Relaxed structures: NiTiO3

Hydrostatic pressure was applied to NiTiO3. The atoms and the lattice relaxed at each pressure.

NiTiO3 (R-3), at 4 GPa, spin-polarized, relaxed in r2SCAN (VASP):
{"group": "R-3", "cell": {"a": 5.005, "c": 13.606}, "sites": [["Ni", "6c", 0, 0, 0.1501], ["O", "18f", 0.0125, 0.6991, 0.2525], ["Ti", "6c", 0, 0, 0.3561]]}

NiTiO3 (R-3), at 4 GPa, spin-polarized, relaxed in PBEsol (VASP):
{"group": "R-3", "cell": {"a": 4.981, "c": 13.436}, "sites": [["Ni", "6c", 0, 0, 0.1515], ["O", "18f", 0.0093, 0.6965, 0.2517], ["Ti", "6c", 0, 0, 0.3558]]}

NiTiO3 (R-3), at 4 GPa, spin-polarized, relaxed in HSE06 (VASP):
{"group": "R-3", "cell": {"a": 5.0, "c": 13.672}, "sites": [["Ni", "6c", 0, 0, 0.1496], ["O", "18f", 0.0161, 0.3146, 0.2534], ["Ti", "6c", 0, 0, 0.3559]]}

NiTiO3 (R-3), at 8 GPa, spin-polarized, relaxed in r2SCAN (VASP):
{"group": "R-3", "cell": {"a": 4.982, "c": 13.494}, "sites": [["Ni", "6c", 0, 0, 0.15], ["O", "18f", 0.0114, 0.6985, 0.2523], ["Ti", "6c", 0, 0, 0.356]]}

NiTiO3 (R-3), at 8 GPa, spin-polarized, relaxed in PBEsol (VASP):
{"group": "R-3", "cell": {"a": 4.959, "c": 13.324}, "sites": [["Ni", "6c", 0, 0, 0.1513], ["O", "18f", 0.0083, 0.6959, 0.2515], ["Ti", "6c", 0, 0, 0.3558]]}

NiTiO3 (R-3), at 8 GPa, spin-polarized, relaxed in HSE06 (VASP):
{"group": "R-3", "cell": {"a": 4.977, "c": 13.559}, "sites": [["Ni", "6c", 0, 0, 0.1494], ["O", "18f", 0.015, 0.7009, 0.2532], ["Ti", "6c", 0, 0, 0.3559]]}

NiTiO3 (R-3), at 12 GPa, spin-polarized, relaxed in r2SCAN (VASP):
{"group": "R-3", "cell": {"a": 4.96, "c": 13.39}, "sites": [["Ni", "6c", 0, 0, 0.1498], ["O", "18f", 0.0105, 0.6979, 0.2521], ["Ti", "6c", 0, 0, 0.3561]]}

NiTiO3 (R-3), at 12 GPa, spin-polarized, relaxed in PBEsol (VASP):
{"group": "R-3", "cell": {"a": 4.938, "c": 13.219}, "sites": [["Ni", "6c", 0, 0, 0.1511], ["O", "18f", 0.0074, 0.3121, 0.2513], ["Ti", "6c", 0, 0, 0.3558]]}

NiTiO3 (R-3), at 12 GPa, spin-polarized, relaxed in HSE06 (VASP):
{"group": "R-3", "cell": {"a": 4.955, "c": 13.454}, "sites": [["Ni", "6c", 0, 0, 0.1493], ["O", "18f", 0.0141, 0.7004, 0.2531], ["Ti", "6c", 0, 0, 0.3559]]}
